Relaxed structures: MgGa2S2Se2

In MgGa2S2Se2, a fraction x of the Ga atoms was replaced by Al. Every composition used one cell of 14 atoms with 4 of these sites, and the atoms and the lattice relaxed.

Mg2AlGa3S4Se4 (P1), relaxed in PBEsol:
14
Lattice="2.8385 -2.726 5.2009 -2.76 2.9029 5.2011 -5.5806 -5.6189 0.0009" pbc="T T T"
Ga 0.083 -2.685 2.602
Se -1.345 -1.113 3.743
S -4.23 -4.099 3.83
Mg -2.738 -8.32 5.21
Ga -5.539 -5.397 5.197
Ga 0.056 -5.406 5.191
Mg -2.745 -2.705 5.212
S -6.842 -4.094 6.567
S -1.262 -4.117 6.568
Se -4.264 -1.191 6.658
Se 1.336 -1.182 6.659
Al -2.66 -5.406 7.8
Se -4.081 -3.843 8.935
S -1.383 -1.216 9.035

Mg2AlGa3S4Se4 (P1), relaxed in r2SCAN:
14
Lattice="2.8578 -2.7428 5.246 -2.7795 2.923 5.2478 -5.6219 -5.6583 0.0001" pbc="T T T"
Ga 0.084 -2.702 2.624
Se -1.327 -1.148 3.807
S -4.29 -4.098 3.889
Ga -5.581 -5.434 5.242
Ga 0.052 -5.442 5.237
Mg -2.763 -8.377 5.253
Mg -2.767 -2.723 5.256
S -1.303 -4.172 6.599
S -6.92 -4.147 6.599
Se -4.244 -6.817 6.687
Se -4.265 -1.171 6.686
Al -2.68 -5.441 7.868
Se -4.083 -3.9 9.045
S -1.421 -1.197 9.142

MgAlGaS2Se2 (P1), relaxed in HSE06:
14
Lattice="2.8678 -2.7467 5.2311 -2.7893 2.9392 5.2392 -5.6417 -5.6785 -0.006" pbc="T T T"
Al 0.09 -2.708 2.613
Se -1.31 -1.165 3.789
S -4.311 -4.098 3.883
Mg -2.771 -8.404 5.234
Ga -5.599 -5.453 5.222
Ga 0.05 -5.457 5.221
Mg -2.779 -2.721 5.241
S -1.317 -4.187 6.575
S -1.324 1.495 6.582
Se -4.252 -6.831 6.668
Se -4.259 -1.149 6.675
Al -2.691 -5.451 7.846
Se -4.091 -3.908 9.021
S -1.451 -1.162 9.122

MgAlGaS2Se2 (P1), relaxed in PBEsol:
14
Lattice="2.8407 -2.7291 5.1856 -2.7628 2.9048 5.1855 -5.5859 -5.6242 0.002" pbc="T T T"
Al 0.09 -2.688 2.593
Se -1.333 -1.125 3.724
S -4.234 -4.102 3.819
Mg -2.739 -8.332 5.197
Ga -5.542 -5.406 5.18
Ga 0.053 -5.411 5.179
Mg -2.748 -2.703 5.196
S -6.861 -4.116 6.553
S -1.266 -4.121 6.552
Se -4.257 -1.18 6.643
Se 1.338 -1.185 6.642
Al -2.664 -5.412 7.779
Se -4.087 -3.849 8.91
S -1.402 -1.202 9.004

MgAlGaS2Se2 (P1), relaxed in r2SCAN:
14
Lattice="2.858 -2.7428 5.2369 -2.7801 2.924 5.2394 -5.6228 -5.6594 -0.0001" pbc="T T T"
Al 0.091 -2.702 2.618
Se -1.313 -1.161 3.793
S -4.291 -4.098 3.883
Mg -2.762 -8.381 5.245
Ga -5.581 -5.438 5.231
Ga 0.05 -5.442 5.23
Mg -2.769 -2.718 5.246
S -6.935 -4.167 6.591
S -1.305 -4.171 6.59
Se -4.244 -6.819 6.678
Se -4.252 -1.156 6.679
Al -2.681 -5.441 7.856
Se -4.085 -3.9 9.031
S -1.441 -1.178 9.122

Mg2Al3GaS4Se4 (P1), relaxed in PBEsol:
14
Lattice="2.8438 -2.7312 5.1946 -2.7621 2.9073 5.1925 -5.5882 -5.6287 -0.0001" pbc="T T T"
Mg -5.582 -5.613 0.012
Al 0.09 -2.692 2.595
Se -1.313 -1.132 3.749
S -4.236 -4.119 3.847
Al -5.543 -5.4 5.183
Al 0.053 -5.404 5.19
Mg -2.748 -2.704 5.201
S -6.86 -4.14 6.54
S -1.254 -4.126 6.538
Se -4.25 -1.163 6.628
Se 1.336 -1.181 6.625
Ga -2.672 -5.417 7.792
Se -4.083 -3.848 8.952
S -1.419 -1.202 9.037

Mg2Al3GaS4Se4 (P1), relaxed in r2SCAN:
14
Lattice="2.863 -2.746 5.2336 -2.7811 2.9276 5.2341 -5.6287 -5.6661 -0.0023" pbc="T T T"
Al 0.09 -2.708 2.614
Se -1.291 -1.167 3.81
S -4.295 -4.121 3.903
Mg -2.762 -8.396 5.241
Al -5.585 -5.434 5.223
Al 0.05 -5.435 5.228
Mg -2.772 -2.719 5.24
Se -4.255 -6.824 6.644
S -1.29 -4.177 6.56
Se -4.25 -1.138 6.648
S -1.31 1.472 6.564
Ga -2.692 -5.449 7.85
Se -4.083 -3.896 9.051
S -1.459 -1.18 9.132

MgAl2S2Se2 (P1), relaxed in HSE06:
14
Lattice="2.8688 -2.7457 5.2214 -2.7861 2.939 5.2277 -5.6395 -5.6773 -0.0087" pbc="T T T"
Al 0.089 -2.71 2.608
Se -1.288 -1.166 3.801
S -4.327 -4.102 3.892
Mg -2.768 -8.401 5.221
Al -5.596 -5.44 5.209
Al 0.051 -5.444 5.21
Mg -2.776 -2.72 5.229
S -1.31 -4.206 6.542
S -1.318 1.475 6.549
Se -4.247 -6.812 6.631
Se -4.255 -1.131 6.638
Al -2.689 -5.452 7.828
Se -4.067 -3.908 9.021
S -1.466 -1.166 9.121

MgAl2S2Se2 (P1), relaxed in PBEsol:
14
Lattice="2.8446 -2.7324 5.1833 -2.7634 2.9085 5.1814 -5.5908 -5.6315 0.0003" pbc="T T T"
Al 0.088 -2.692 2.591
Se -1.316 -1.133 3.742
S -4.256 -4.106 3.835
Mg -2.74 -8.344 5.194
Al -5.547 -5.404 5.175
Al 0.053 -5.409 5.176
Mg -2.749 -2.707 5.193
S -6.866 -4.141 6.528
S -1.267 -4.146 6.529
Se -4.243 -6.8 6.617
Se -4.252 -1.164 6.616
Al -2.667 -5.42 7.774
Se -4.07 -3.861 8.924
S -1.42 -1.202 9.017

MgAl2S2Se2 (P1), relaxed in r2SCAN:
14
Lattice="2.8621 -2.7444 5.2282 -2.7804 2.9279 5.2298 -5.6273 -5.665 -0.0032" pbc="T T T"
Al 0.089 -2.706 2.613
Se -1.293 -1.166 3.807
S -4.313 -4.102 3.894
Mg -2.763 -8.388 5.233
Al -5.585 -5.432 5.219
Al 0.05 -5.436 5.22
Mg -2.77 -2.72 5.236
Se -4.241 -6.806 6.642
S -1.304 -4.195 6.557
Se -4.249 -1.138 6.644
S -1.311 1.474 6.56
Al -2.684 -5.447 7.84
Se -4.065 -3.907 9.034
S -1.458 -1.178 9.124
